Relaxed structures: InScN2

Biaxial strain was applied to InScN2 in the (001) plane. Positive strain is tensile. The atoms and the rest of the lattice relaxed, so that the only stress is the imposed one.

InScN2 (P-4m2), -1% biaxial strain in the (001) plane, relaxed in PBEsol (VASP):
{"group": "P-4m2", "cell": {"a": 3.465, "c": 4.916}, "sites": [["In", "1a", 0, 0, 0], ["N", "2g", 0, 0.5, 0.2631], ["Sc", "1c", 0.5, 0.5, 0.5]]}

InScN2 (P-4m2), -0.5% biaxial strain in the (001) plane, relaxed in PBEsol (VASP):
{"group": "P-4m2", "cell": {"a": 3.482, "c": 4.882}, "sites": [["In", "1a", 0, 0, 0], ["N", "2g", 0, 0.5, 0.2633], ["Sc", "1c", 0.5, 0.5, 0.5]]}

InScN2 (P-4m2), +0.5% biaxial strain in the (001) plane, relaxed in PBEsol (VASP):
{"group": "P-4m2", "cell": {"a": 3.517, "c": 4.81}, "sites": [["In", "1a", 0, 0, 0], ["N", "2g", 0, 0.5, 0.2638], ["Sc", "1c", 0.5, 0.5, 0.5]]}

InScN2 (P-4m2), +1% biaxial strain in the (001) plane, relaxed in PBEsol (VASP):
{"group": "P-4m2", "cell": {"a": 3.535, "c": 4.773}, "sites": [["In", "1a", 0, 0, 0], ["N", "2g", 0, 0.5, 0.264], ["Sc", "1c", 0.5, 0.5, 0.5]]}

InScN2 (P-4m2), +1% biaxial strain in the (001) plane, other dimensions held, relaxed in PBEsol (VASP):
{"group": "P-4m2", "cell": {"a": 3.535, "c": 4.846}, "sites": [["In", "1a", 0, 0, 0], ["N", "2g", 0, 0.5, 0.264], ["Sc", "1c", 0.5, 0.5, 0.5]]}
